Crystal record: ScFeTe2 (P-31m)

This crystal was built from ScTe (P63/mmc) by replacing 50% of the Sc by Fe in an ordered pattern.

Structure relaxed by PBEsol in our DFT code. Also run on that structure: LDA+SOC (VASP). Relaxed separately: the machine-learned potential MACE-MPA-0.

Computing times, on virtual CPUs of a shared AMD EPYC server
Method | k-points | One run
PBEsol (our DFT code) | 5×5×5 | 65 s on 1 CPU
LDA+SOC (VASP) | 5×5×5 | not given
r2SCAN (our DFT code) | 5×5×5 | 87 s on 1 CPU
HSE06 (VASP) | 3×3×3 | not given
MACE-MPA-0 | n/a | under 1 s on 1 CPU
PBEsol+DMFT (w2dynamics) | 6×6×6 | not given
One run is the wall time to compute the 12-atom cell from scratch, at fixed geometry with those k-points, plus any analysis of its bands, orbitals and charges, which differs between methods. DMFT's k-points and times are for primitive cells, which can have fewer atoms, and one run covers its bands and all the iterations of its loop.

Bulk ScFeTe2 was computed with parallel spins. At its relaxed geometry under PBEsol, the lower of two antiparallel starts ends about 50 meV per magnetic atom lower, so the moment, gap and stability given are not the ground state's.

Property | Method and value
Formation energy (eV/atom) | PBEsol gives −0.505, MACE-MPA-0 gives −0.516
Spin moment per atom (μB) | PBEsol gives 0.75, LDA+SOC gives 0.73
Volume per atom (Å³) | PBEsol gives 22.68, MACE-MPA-0 gives 23.95
Bulk modulus (GPa) | MACE-MPA-0 gives 53

It has no band gap in PBEsol, and the states at the Fermi level are mainly Fe d. r2SCAN in our DFT code disagrees on the formation energy, giving −0.668 eV/atom. OFR2 in the program VASP has no result, as it failed a test of convergence. The hybrid HSE12 in our DFT code has no result, as its electronic state failed the program's own checks. Dynamical mean-field theory (PBEsol+DMFT in w2dynamics; U = 6.6 eV and J = 0.82 eV on Fe d; a static U of 2 eV on Te p) describes the paramagnet at 600 K. Such results depend on U and J, and a gap is typically 0.6 eV off. The paramagnet is an insulator, whose states are 59% Fe d just below the gap and 44% just above. It has a gap of about 0.5 eV and unscreened d moments of up to 2.8 μB.

At 0 K, PBEsol finds it unstable in this magnetic order.

The crystal is trigonal (P-31m). Its primitive cell in POSCAR format:
ScFeTe2
1.0
0 0 -6.2294
6.1516 -3.5516 0
0 -7.1033 0
Fe Sc Te
3 3 6
Direct
0 0 0
0 0.3333 0.3333
0.5 0.6667 0.6667
0 0.6667 0.6667
0.5 0 0
0.5 0.3333 0.3333
0.7598 0.0041 0.6667
0.7598 0.3292 0.0041
0.7598 0.6667 0.3292
0.2402 0.3292 0.6667
0.2402 0.6667 0.0041
0.2402 0.0041 0.3292